Computed properties of KLaH2 (P-3m1)

KLaH2 was built from LiLaH2 (P-3m1; itself made from LaI by substitution) by replacing Li by K.

PBEsol: plane-wave DFT, gave the structure
r2SCAN: meta-GGA DFT, relaxed for itself

Computing times, on virtual CPUs of a shared Intel Xeon (Granite Rapids) server
Method | k-points | One run
PBEsol | 12×12×6 | 19 s on 1 CPU
r2SCAN | 12×12×6 | 16 s on 1 CPU
One run is the wall time to compute the 4-atom cell from scratch, at fixed geometry with those k-points, plus any analysis of its bands, orbitals and charges, which differs between methods.

A machine-learned potential finds that this structure, once disturbed, distorts and gains at least 79 meV per atom. The density of states is a broadened average over interpolated bands, and can be 20% or more from the value at the Fermi level itself. The orbitals' densities at the program's own Fermi level add up to more than the PBEsol density of states. Two such values in three are over 10% too low, and some by half. In a related crystal, the mean Fermi velocity still moved on a denser k-mesh. The Fermi velocity is from interpolated bands, which at times puts it 10 to 20% too low.

{"space_group": "P-3m1 (No. 164)", "abc_angstrom": [3.587, 3.587, 6.957], "angles": [90, 90, 120], "sites": [["H", "2d", 0.3333, 0.6667, 0.2066], ["K", "1b", 0, 0, 0.5], ["La", "1a", 0, 0, 0]]}

Property | Method and value
Formation energy (eV/atom) | PBEsol gives −0.219, r2SCAN gives −0.255
Volume per atom (Å³) | PBEsol gives 19.38, r2SCAN gives 19.75
Density of states at E_F (states/eV per atom) | PBEsol gives 0.34, r2SCAN gives 0.20
Mean Fermi velocity (10⁵ m/s) | PBEsol gives 2.8, r2SCAN gives 2.8

It has no band gap in PBEsol, and the states at the Fermi level are mainly La d. The machine-learned potential PET-OMat-S has no result, as it relaxes the crystal to another structure.